Crystal record: CaCo3VO8 (R-3m)

The starting structure is that of CaCo4O8 (R-3m), with the Co on one of its sites replaced by V.

VASP relaxed the atoms and the lattice in PBE+U, with PBE PAW potentials (O, Ca_pv, V_pv, Co), a 520 eV cutoff, Gaussian smearing of 0.05 eV, U = 3.25 eV on V d, U = 3.32 eV on Co d and 5×5×5 k-points along the computed cell's own vectors. r2SCAN was run once at that geometry, with no U, from the same starting spins. The spins are collinear and spin–orbit coupling is left out, so no moment has an orbital part. An atom's moment is the part within a sphere round it, so the atoms' moments needn't add up to the cell's.

Computing times, on virtual CPUs of a shared Intel Xeon server
Method | k-points | Work | Runs | Total CPU time
PBE+U (VASP) | 5×5×5 | 1 cell of 13 atoms, relaxed | 24 | 12 h
r2SCAN (VASP) | 5×5×5 | 1 cell of 13 atoms, fixed geometry | 1 | 25 min
A total includes any relaxation, mostly from another method's geometry, and further runs for band edges, spin states, other properties or references, whose cells and meshes can differ.

The PBE+U formation energy is against the pure elements, each relaxed by the same method but with no U on V or Co. It includes the fitted corrections of Wang et al. (2021) that the Materials Project uses: −0.687 eV for each O, −1.700 eV for each V and −1.638 eV for each Co. In a test on known compounds, such values lay typically 0.05 eV per atom from measured enthalpies, and over 0.18 in one case of ten. It doesn't show whether the crystal is stable against other compounds.

The crystal is trigonal, R-3m (No. 166, hexagonal axes), with a = 5.649 Å, c = 16.622 Å. These and the sites are of the conventional cell, and the computed one has 13 atoms.

Element | Site | Position | Spin moment in PBE+U (μB) | Spin moment in r2SCAN (μB)
O | 18h | 0.1652, 0.3305, 0.0619 | 0.00 | 0.00
O | 6c | 0, 0, 0.2757 | 0.00 | 0.00
Ca | 3b | 0, 0, 1/2 | 0.00 | 0.00
V | 3a | 0, 0, 0 | 0.00 | 0.02
Co | 9e | 0, 1/2, 0 | 0.00 | −0.01

Property | Method and value
Net spin moment of the 13-atom cell | PBE+U gives 0.00 μB, r2SCAN gives 0.00 μB
Formation energy | PBE+U gives −1.894 eV/atom
Volume | PBE+U gives 11.78 Å³ per atom

In PBE+U the state given has no atom with a moment of 0.1 μB or more, and a gap at the computed k-points. Its spins started with sizes of 3 μB on V and 0.6 μB on Co. The crystal was first relaxed from a start with parallel spins, and two other patterns of signs were then tried at that geometry. Both ended with much the same moments as the first. An order that wasn't tried may lie lower. The same was done from high starting moments on Co, which ended 27 meV per atom higher, with up to 1.9 μB on Co. The relaxation kept the symmetry of the atoms and their starting spins. Any distortions of under 0.02 Å were then averaged out.